Au2Ag3In3 (Pmm2)

The starting structure is that of In (P6_3/mmc), with 3/8 of the In replaced by Ag and 1/4 of the In replaced by Au in one ordered arrangement.

We optimised the atoms and lattice with plane-wave PBEsol in VASP, keeping the symmetry. For comparison we relaxed it with the machine-learned potential MACE-MPA-0.

Computing times, on virtual CPUs of a shared server
Method | k-points | One run
PBEsol (VASP) | 11×4×7 | 3.7 min on 1 CPU
MACE-MPA-0 | n/a | under 1 s on 1 CPU
One run is the wall time to compute the 8-atom cell from scratch, at fixed geometry with those k-points, plus any analysis of its bands, orbitals and charges, which differs between methods.

The density of states is a broadened average over interpolated bands, and can be 20% or more from the value at the Fermi level itself.

{"space_group": "Pmm2 (No. 25)", "abc_angstrom": [3.146, 9.408, 5.064], "angles": [90, 90, 90], "sites": [["Ag", "2h", 0.5, 0.2556, 0.1792], ["Ag", "1b", 0, 0.5, 0.3237], ["In", "1a", 0, 0, 0.3002], ["In", "2g", 0, 0.2589, 0.6831], ["Au", "1d", 0.5, 0.5, 0.8378], ["Au", "1c", 0.5, 0, 0.8137]]}

At 0 K, MACE-MPA-0 finds a vibration that is very soft or unstable.

Method | Formation energy (eV/atom) | Volume per atom (Å³) | Bulk modulus (GPa) | Density of states at E_F (states/eV per atom)
PBEsol | −0.080 | 18.73 | n/a | 0.26
MACE-MPA-0 | −0.072 | 20.10 | 65 | n/a

It has no band gap in PBEsol.